Magnetic moments of HfZrPt3Ni3 (P63/mmc)

The starting structure is that of HfPt3 (P63/mmc), with the Pt on one of its sites replaced by Ni, and the Hf on one of its sites replaced by Zr.

Method
VASP relaxed the atoms and the lattice in PBE, with PBE PAW potentials (Ni_pv, Zr_sv, Hf_pv, Pt), a 520 eV cutoff, Gaussian smearing of 0.1 eV and 6×6×3 k-points along the computed cell's own vectors. The spins are collinear and spin–orbit coupling is left out, so no moment has an orbital part. An atom's moment is the part within a sphere round it, so the atoms' moments needn't add up to the cell's.

Computing times, on virtual CPUs of a shared server
Method | k-points | Work | Runs | Total CPU time
PBE (VASP) | 6×6×3 | 1 cell of 16 atoms, relaxed | 4 | 94 min
A total includes any relaxation, mostly from another method's geometry, and further runs for band edges, spin states, other properties or references, whose cells and meshes can differ.

The PBE formation energy is against the pure elements, each relaxed by the same method, and has no fitted corrections. In a test on known compounds, such values lay typically 0.05 eV per atom from measured enthalpies, and over 0.18 in one case of ten. It doesn't show whether the crystal is stable against other compounds.

Results
Property | Method and value
Net spin moment of the 16-atom cell | PBE gives 0.00 μB
Formation energy | PBE gives −0.792 eV/atom
Volume | PBE gives 14.93 Å³ per atom

In PBE the state given has no atom with a moment of 0.1 μB or more, and no gap or one of under 0.1 eV. Its spins started with sizes of 1.5 μB on Ni. The crystal was first relaxed from a start with parallel spins, and two other patterns of signs were then tried at that geometry. Both ended with much the same moments as the first. An order that wasn't tried may lie lower. The relaxation kept the symmetry of the atoms and their starting spins. Any distortions of under 0.02 Å were then averaged out.

Structure
The crystal is hexagonal, P63/mmc (No. 194), with a = 5.566 Å, c = 8.906 Å. These and the sites are of the conventional cell, and the computed one has 16 atoms.

Element | Site | Position | Spin moment in PBE (μB)
Ni | 6h | 0.3505, 0.1752, 1/4 | 0.00
Zr | 2a | 0, 0, 0 | 0.00
Hf | 2c | 1/3, 2/3, 1/4 | 0.00
Pt | 6g | 0, 1/2, 0 | 0.00